Crystal record: Fe3Co2 (I4/mmm)

Fe3Co2 was built from Fe3Ni2 (I4/mmm; itself made from Fe by substitution) by replacing Ni by Co.

Method
VASP relaxed the cell in PBEsol, with PBE PAW potentials (Fe, Co), a 450 eV cutoff, Gaussian smearing of 0.1 eV. A copy was also relaxed with the machine-learned potential PET-OMat-S.

Computing times, on virtual CPUs of a shared server
Method | k-points | One run
PBEsol (VASP) | 13×13×13 | 3.3 min on 2 CPUs
PET-OMat-S | n/a | under 1 s on 1 CPU
One run is the wall time to compute the 5-atom cell from scratch, at fixed geometry with those k-points, plus any analysis of its bands, orbitals and charges, which differs between methods.

The density of states is a broadened average over interpolated bands, and can be 20% or more from the value at the Fermi level itself. The spins were started parallel, and another order may lie lower.

Structure
The crystal is tetragonal (I4/mmm). Its primitive cell in POSCAR format:
Fe3Co2
1.0
0 -2.7953 0
-2.7953 0 0
1.3977 -1.3977 -7.0315
Fe Co
3 2
Direct
0.3007 0.6993 0.3986
0.5 0.5 0
0.6993 0.3007 0.6014
0.9006 0.0994 0.1989
0.0994 0.9006 0.8011

Properties
Property | PBEsol | PET-OMat-S
Formation energy (eV/atom) | −0.020 | −0.052
Spin moment per atom (μB) | 2.26 | n/a
Volume per atom (Å³) | 10.99 | 11.51
Bulk modulus (GPa) | n/a | 177
Density of states at E_F (states/eV per atom) | 0.70 | n/a

It has no band gap in PBEsol, and the states at the Fermi level are mainly Fe d and Co d.

Stability
At 0 K, PET-OMat-S finds no imaginary vibration in a supercell of 80 atoms.